Relaxed structures: NbMoS4

Biaxial strain was applied to a sheet of NbMoS4 in its plane. Positive strain is tensile. Only the atoms relaxed in the strained cells.

A sheet of NbMoS4, relaxed in LDA (GPAW):
6
Lattice="3.2086 0 0 0 5.5623 0 0 0 16.1373" pbc="T T F"
S 0 1.875 6.521
S 1.604 4.599 6.545
Nb 1.604 0.938 8.07
Mo 0 3.691 8.07
S 0 1.875 9.62
S 1.604 4.599 9.595

A sheet of NbMoS4, -2% biaxial strain in its plane, relaxed in PBE (VASP):
6
Lattice="3.2112 0 0 0 5.5662 0 0 0 16.1373" pbc="T T F"
S 0 1.874 6.484
S 1.606 4.605 6.508
Nb 1.606 0.94 8.07
Mo 0 3.693 8.07
S 1.606 4.605 9.632
S 0 1.874 9.656

A sheet of NbMoS4, -2% biaxial strain in its plane, relaxed in LDA (GPAW):
6
Lattice="3.1445 0 0 0 5.4507 0 0 0 16.1373" pbc="T T F"
S 0 1.836 6.495
S 1.572 4.508 6.517
Nb 1.572 0.917 8.07
Mo 0 3.62 8.07
S 0 1.836 9.645
S 1.572 4.508 9.623

A sheet of NbMoS4, -1% biaxial strain in its plane, relaxed in PBE (VASP):
6
Lattice="3.244 0 0 0 5.623 0 0 0 16.1373" pbc="T T F"
S 0 1.894 6.496
S 1.622 4.651 6.522
Nb 1.622 0.951 8.07
Mo 0 3.729 8.07
S 0 1.894 9.645
S 1.622 4.651 9.618

A sheet of NbMoS4, -1% biaxial strain in its plane, relaxed in LDA (GPAW):
6
Lattice="3.1766 0 0 0 5.5063 0 0 0 16.1373" pbc="T T F"
S 0 1.855 6.508
S 1.588 4.553 6.532
Nb 1.588 0.928 8.07
Mo 0 3.655 8.07
S 0 1.855 9.632
S 1.588 4.553 9.608

A sheet of NbMoS4, +1% biaxial strain in its plane, relaxed in PBE (VASP):
6
Lattice="3.3095 0 0 0 5.7366 0 0 0 16.1373" pbc="T T F"
S 0 1.934 6.518
S 1.655 4.743 6.547
Nb 1.655 0.973 8.07
Mo 0 3.802 8.07
S 0 1.934 9.622
S 1.655 4.743 9.594

A sheet of NbMoS4, +1% biaxial strain in its plane, relaxed in LDA (GPAW):
6
Lattice="3.2408 0 0 0 5.6176 0 0 0 16.1373" pbc="T T F"
S 0 1.895 6.532
S 1.62 4.644 6.558
Nb 1.62 0.949 8.07
Mo 0 3.726 8.07
S 0 1.895 9.608
S 1.62 4.644 9.582

A sheet of NbMoS4, +2% biaxial strain in its plane, relaxed in PBE (VASP):
6
Lattice="3.3423 0 0 0 5.7934 0 0 0 16.1373" pbc="T T F"
S 0 1.954 6.529
S 1.671 4.789 6.558
Nb 1.671 0.983 8.07
Mo 0 3.839 8.07
S 0 1.954 9.611
S 1.671 4.789 9.582

A sheet of NbMoS4, +2% biaxial strain in its plane, relaxed in LDA (GPAW):
6
Lattice="3.2729 0 0 0 5.6732 0 0 0 16.1373" pbc="T T F"
S 0 1.914 6.544
S 1.636 4.689 6.57
Nb 1.636 0.959 8.07
Mo 0 3.763 8.07
S 0 1.914 9.597
S 1.636 4.689 9.57
